Relaxed structures: BaTeSe2

In BaTeSe2, a fraction x of the Se atoms was replaced by S. Every composition used one cell of 8 atoms with 4 of these sites, and the atoms and the lattice relaxed.

BaTeSe2 (P4mm), relaxed in HSE12s (our DFT code):
{"group": "P4mm", "cell": {"a": 5.386, "c": 4.353}, "sites": [["Ba", "1b", 0.5, 0.5, 0.9949], ["Se", "2c", 0, 0.5, 0.5013], ["Te", "1a", 0, 0, 0.3578]]}

Ba2Te2Se3S (Fmm2), relaxed in PBEsol (our DFT code):
{"group": "Fmm2", "cell": {"a": 10.548, "b": 10.642, "c": 8.43}, "sites": [["Ba", "8c", 0, 0.2468, 0.7573], ["S", "4a", 0, 0, 0.0075], ["Se", "4a", 0, 0, 0.5051], ["Se", "8b", 0.25, 0.25, 0.0022], ["Te", "8d", 0.2441, 0, 0.0841]]}

Ba2Te2Se3S (Fmm2), relaxed in HSE06 (our DFT code):
{"group": "Fmm2", "cell": {"a": 10.581, "b": 10.769, "c": 8.671}, "sites": [["Ba", "8c", 0, 0.2459, 0.7609], ["S", "4a", 0, 0, 0.0069], ["Se", "4a", 0, 0, 0.5061], ["Se", "8b", 0.25, 0.25, 0.0063], ["Te", "8d", 0.2437, 0, 0.0763]]}

BaTeSeS (Pmm2), relaxed in r2SCAN (our DFT code):
{"group": "Pmm2", "cell": {"a": 5.262, "b": 5.35, "c": 4.302}, "sites": [["Ba", "1b", 0, 0.5, 0.0036], ["S", "1a", 0, 0, 0.5087], ["Se", "1d", 0.5, 0.5, 0.49], ["Te", "1c", 0.5, 0, 0.6425]]}

BaTeSeS (Pmm2), relaxed in PBEsol (our DFT code):
{"group": "Pmm2", "cell": {"a": 5.209, "b": 5.278, "c": 4.196}, "sites": [["Ba", "1b", 0, 0.5, 0.9994], ["S", "1a", 0, 0, 0.5083], ["Se", "1d", 0.5, 0.5, 0.4854], ["Te", "1c", 0.5, 0, 0.6517]]}

BaTeSeS (Pmm2), relaxed in mBEEF (VASP):
{"group": "Pmm2", "cell": {"a": 5.229, "b": 5.377, "c": 4.394}, "sites": [["Ba", "1b", 0, 0.5, 0.0083], ["S", "1a", 0, 0, 0.5068], ["Se", "1d", 0.5, 0.5, 0.4986], ["Te", "1c", 0.5, 0, 0.6311]]}

BaTeSeS (Pmm2), relaxed in HSE12s (our DFT code):
{"group": "Pmm2", "cell": {"a": 5.208, "b": 5.341, "c": 4.315}, "sites": [["Ba", "1b", 0, 0.5, 0.0074], ["S", "1a", 0, 0, 0.5084], ["Se", "1d", 0.5, 0.5, 0.4945], ["Te", "1c", 0.5, 0, 0.6345]]}

BaTeSeS (Pmm2), relaxed in HSE06 (our DFT code):
{"group": "Pmm2", "cell": {"a": 5.215, "b": 5.35, "c": 4.318}, "sites": [["Ba", "1b", 0, 0.5, 0.0065], ["S", "1a", 0, 0, 0.5079], ["Se", "1d", 0.5, 0.5, 0.4944], ["Te", "1c", 0.5, 0, 0.636]]}

Ba2Te2SeS3 (Fmm2), relaxed in PBEsol (our DFT code):
{"group": "Fmm2", "cell": {"a": 10.346, "b": 10.403, "c": 8.329}, "sites": [["Ba", "8d", 0.2458, 0, 0.2602], ["S", "4a", 0, 0, 0.5039], ["S", "8b", 0.25, 0.25, 0.008], ["Se", "4a", 0, 0, 0.9999], ["Te", "8c", 0, 0.2446, 0.5798]]}

Ba2Te2SeS3 (Fmm2), relaxed in HSE06 (our DFT code):
{"group": "Fmm2", "cell": {"a": 10.395, "b": 10.503, "c": 8.565}, "sites": [["Ba", "8d", 0.2463, 0, 0.2634], ["S", "4a", 0, 0, 0.5059], ["S", "8b", 0.25, 0.25, 0.0094], ["Se", "4a", 0, 0, 0.0038], ["Te", "8c", 0, 0.2444, 0.5723]]}

BaTeS2 (P4mm), relaxed in mBEEF (VASP):
{"group": "P4mm", "cell": {"a": 5.19, "c": 4.325}, "sites": [["Ba", "1b", 0.5, 0.5, 0.9831], ["S", "2c", 0, 0.5, 0.4978], ["Te", "1a", 0, 0, 0.3766]]}

BaTeS2 (P4mm), relaxed in HSE12s (our DFT code):
{"group": "P4mm", "cell": {"a": 5.159, "c": 4.247}, "sites": [["Ba", "1b", 0.5, 0.5, 0.9836], ["S", "2c", 0, 0.5, 0.4985], ["Te", "1a", 0, 0, 0.3746]]}

BaTeS2 (P4mm), relaxed in HSE06 (our DFT code):
{"group": "P4mm", "cell": {"a": 5.167, "c": 4.251}, "sites": [["Ba", "1b", 0.5, 0.5, 0.9843], ["S", "2c", 0, 0.5, 0.4989], ["Te", "1a", 0, 0, 0.3732]]}
